Relaxed structures: Mg2CdZnO4

Biaxial strain was applied to Mg2CdZnO4 in the (11-20) plane. Positive strain is tensile. Indices refer to the conventional cell of the ordered crystal (P3m1). The atoms and the rest of the lattice relaxed, so that the only stress is the imposed one.

Mg2CdZnO4 (P3m1), relaxed in LDA (SIESTA):
{"group": "P3m1", "cell": {"a": 3.313, "c": 10.59}, "sites": [["Cd", "1c", "2/3", "1/3", 0.0059], ["Mg", "1a", 0, 0, 0.7343], ["Mg", "1c", "2/3", "1/3", 0.4957], ["O", "1a", 0, 0, 0.4474], ["O", "1a", 0, 0, 0.9194], ["O", "1c", "2/3", "1/3", 0.2132], ["O", "1c", "2/3", "1/3", 0.6809], ["Zn", "1a", 0, 0, 0.2638]]}

Mg2CdZnO4 (P3m1), +1.2% biaxial strain in the (11-20) plane, relaxed in PBE (VASP):
{"group": "Cm", "cell": {"a": 5.903, "b": 3.327, "c": 11.026, "beta": 90.0}, "sites": [["Cd", "2a", 0.3316, 0, 0.9949], ["Mg", "2a", 0.0008, 0, 0.2649], ["Mg", "2a", 0.3321, 0, 0.5006], ["O", "2a", 0.0021, 0, 0.5516], ["O", "2a", 0.003, 0, 0.0845], ["O", "2a", 0.3312, 0, 0.3199], ["O", "2a", 0.3313, 0, 0.7895], ["Zn", "2a", 0.0013, 0, 0.7335]]}

Mg2CdZnO4 (P3m1), +1.2% biaxial strain in the (11-20) plane, relaxed in LDA (SIESTA):
{"group": "Cm", "cell": {"a": 5.807, "b": 3.266, "c": 10.717, "beta": 90.0}, "sites": [["Cd", "2a", 0.3311, 0, 0.9933], ["Mg", "2a", 0.0011, 0, 0.2644], ["Mg", "2a", 0.3319, 0, 0.5034], ["O", "2a", 0.0024, 0, 0.5538], ["O", "2a", 0.0031, 0, 0.0809], ["O", "2a", 0.3309, 0, 0.3197], ["O", "2a", 0.3311, 0, 0.7881], ["Zn", "2a", 0.0017, 0, 0.7357]]}

Mg2CdZnO4 (P3m1), +2.4% biaxial strain in the (11-20) plane, relaxed in PBE (VASP):
{"group": "Cm", "cell": {"a": 5.973, "b": 3.29, "c": 11.157, "beta": 90.0}, "sites": [["Cd", "2a", 0.3298, 0, 0.9946], ["Mg", "2a", 0.0014, 0, 0.2641], ["Mg", "2a", 0.3313, 0, 0.5], ["O", "2a", 0.004, 0, 0.5523], ["O", "2a", 0.0052, 0, 0.0847], ["O", "2a", 0.3295, 0, 0.3203], ["O", "2a", 0.3296, 0, 0.7903], ["Zn", "2a", 0.0024, 0, 0.733]]}

Mg2CdZnO4 (P3m1), +2.4% biaxial strain in the (11-20) plane, relaxed in LDA (SIESTA):
{"group": "Cm", "cell": {"a": 5.876, "b": 3.224, "c": 10.844, "beta": 90.0}, "sites": [["Cd", "2a", 0.3292, 0, 0.9928], ["Mg", "2a", 0.002, 0, 0.2633], ["Mg", "2a", 0.3308, 0, 0.5026], ["O", "2a", 0.0045, 0, 0.5548], ["O", "2a", 0.0059, 0, 0.0812], ["O", "2a", 0.3289, 0, 0.3202], ["O", "2a", 0.3291, 0, 0.7892], ["Zn", "2a", 0.0031, 0, 0.7352]]}

Mg2CdZnO4 (P3m1), +3.6% biaxial strain in the (11-20) plane, relaxed in PBE (VASP):
{"group": "Cm", "cell": {"a": 6.043, "b": 3.258, "c": 11.288, "beta": 90.0}, "sites": [["Cd", "2a", 0.3283, 0, 0.9944], ["Mg", "2a", 0.0021, 0, 0.2634], ["Mg", "2a", 0.3307, 0, 0.4995], ["O", "2a", 0.0056, 0, 0.5529], ["O", "2a", 0.0074, 0, 0.0848], ["O", "2a", 0.328, 0, 0.791], ["O", "2a", 0.3283, 0, 0.3207], ["Zn", "2a", 0.003, 0, 0.7326]]}

Mg2CdZnO4 (P3m1), +3.6% biaxial strain in the (11-20) plane, relaxed in LDA (SIESTA):
{"group": "Cm", "cell": {"a": 5.945, "b": 3.187, "c": 10.972, "beta": 90.0}, "sites": [["Cd", "2a", 0.3276, 0, 0.9924], ["Mg", "2a", 0.0028, 0, 0.2624], ["Mg", "2a", 0.3299, 0, 0.502], ["O", "2a", 0.0063, 0, 0.5558], ["O", "2a", 0.0081, 0, 0.0813], ["O", "2a", 0.3273, 0, 0.3206], ["O", "2a", 0.3273, 0, 0.7902], ["Zn", "2a", 0.0041, 0, 0.7348]]}

Mg2CdZnO4 (P3m1), +3.6% biaxial strain in the (11-20) plane, other dimensions held, relaxed in PBE (VASP):
{"group": "Cm", "cell": {"a": 6.043, "b": 3.368, "c": 11.288, "beta": 90.0}, "sites": [["Cd", "2a", 0.3307, 0, 0.996], ["Mg", "2a", 0.001, 0, 0.2638], ["Mg", "2a", 0.3322, 0, 0.5002], ["O", "2a", 0.0029, 0, 0.5524], ["O", "2a", 0.0038, 0, 0.0836], ["O", "2a", 0.3308, 0, 0.7902], ["O", "2a", 0.3309, 0, 0.32], ["Zn", "2a", 0.0012, 0, 0.7332]]}

Mg2CdZnO4 (P3m1), +3.6% biaxial strain in the (11-20) plane, other dimensions held, relaxed in LDA (SIESTA):
{"group": "Cm", "cell": {"a": 5.945, "b": 3.313, "c": 10.972, "beta": 90.0}, "sites": [["Cd", "2a", 0.3305, 0, 0.994], ["Mg", "2a", 0.0013, 0, 0.2628], ["Mg", "2a", 0.3318, 0, 0.5031], ["O", "2a", 0.003, 0, 0.5553], ["O", "2a", 0.004, 0, 0.0794], ["O", "2a", 0.3305, 0, 0.7893], ["O", "2a", 0.3306, 0, 0.3197], ["Zn", "2a", 0.0015, 0, 0.7357]]}
